Computed properties of WMoAl2 (Pm)

WMoAl2 was derived from WMoNi2 (Pm) by replacing Ni by Al.

How was it computed?
Our DFT code relaxed the cell in r2SCAN, with our DFT code's soft PAW datasets, plane waves to 500 eV, Gaussian smearing of 0.1 eV. A copy was also relaxed with PBEsol (our DFT code).

Computing times, on virtual CPUs of a shared AMD EPYC server
Method | k-points | One run
r2SCAN (our DFT code) | 14×9×8 | 89 s on 1 CPU
PBEsol (our DFT code) | 14×9×8 | 45 s on 1 CPU
rSCAN (GPAW) | 14×9×8 | not given
TM (VASP) | 14×9×8 | not given
HSE06 (our DFT code) | 11×7×7 | 1.9 min on 2 CPUs
HSEsol (our DFT code) | 11×7×7 | 85 s on 2 CPUs
RPA@r2SCAN (VASP) | n/a | not given
PBEsol+DMFT (w2dynamics) | 14×8×8 | not given
One run is the wall time to compute the 4-atom cell from scratch, at fixed geometry with those k-points, plus any analysis of its bands, orbitals and charges, which differs between methods. The RPA's time for a cell covers about twenty starts of its program, on the primitive cell and several k-meshes, which count as one run. DMFT's k-points and times are for primitive cells, which can have fewer atoms, and one run covers its bands and all the iterations of its loop.

The plasma energy is the unscreened one, from the bands' slopes on the Fermi surface, which was sampled on a fine grid of its own, and not on the k-mesh. It is not the plasmon's energy, which is shifted by transitions between bands. Among metals that have been measured, Drude fits to optical data mostly come within 10% of such values for simple and noble metals. They are up to about 40% lower for transition metals and their compounds, and lower still for strongly correlated ones. The mean over directions is a root mean square. Spin-orbit coupling can matter with W: in tests on metals with 5d elements, it lowered the plasma energy by 5% typically and 17% at most. The resistivity is only the part that phonons cause in a perfect, ordered crystal, by the Boltzmann equation with harmonic phonons and no thermal expansion. In tests, half of 74 compounds measured 1.1 to 2 times r2SCAN's value, or 1.2 to 2.1 times PBEsol's, in part from their defects. A quarter measured more, carbides often several times as much, and a few about a third less than was computed. Spin-orbit coupling is left out, and can matter with W: in tests with Ta, W, Re, Ir and Pt, leaving it out put the resistivity 4 to 36% low. The mean over directions is the inverse of the mean conductivity, and is near a polycrystal's value.

Where are the atoms?
data_WMoAl2
_symmetry_space_group_name_H-M 'Pm'
_symmetry_Int_Tables_number 6
_cell_length_a 2.728
_cell_length_b 4.464
_cell_length_c 5.004
_cell_angle_alpha 90
_cell_angle_beta 96.98
_cell_angle_gamma 90
loop_
_atom_site_label
_atom_site_fract_x
_atom_site_fract_y
_atom_site_fract_z
Al1 0.5996 0 0.4714
Al2 0.6784 0.5 0.1975
Mo1 0.225 0.5 0.6995
W1 0.053 0 0.9706

What does the calculation predict?
Formation energy (eV/atom): r2SCAN gives −0.113, PBEsol gives −0.078
Volume per atom (Å³): r2SCAN gives 15.12, PBEsol gives 14.97
Resistivity from phonons at 300 K (mean over directions), in μΩ cm: r2SCAN gives 19.8, PBEsol gives 20.8
Drude plasma energy (mean over directions), in eV: r2SCAN gives 5.21, PBEsol gives 5.10

It has no band gap in r2SCAN, and the states at the Fermi level are mainly Mo d and W d. It has none in HSE06 or HSEsol either. Dynamical mean-field theory (PBEsol+DMFT in w2dynamics; U = 3.2 eV and J = 0.53 eV on Mo d) describes the paramagnet at 600 K. Such results depend on U and J. The paramagnet is a Fermi liquid. It has a mass enhancement of 1.1 and no large unscreened d moment.

What is known of its stability?
At 0 K, r2SCAN finds no imaginary vibration in a supercell of 180 atoms. The RPA's numerical error is about 5 meV per atom in a crystal with a clear gap and 15 in one without, or at times three times that, so it doesn't resolve smaller differences. In RPA@r2SCAN (VASP), at the r2SCAN geometry, this crystal's formation energy from the elements is −0.079 eV/atom.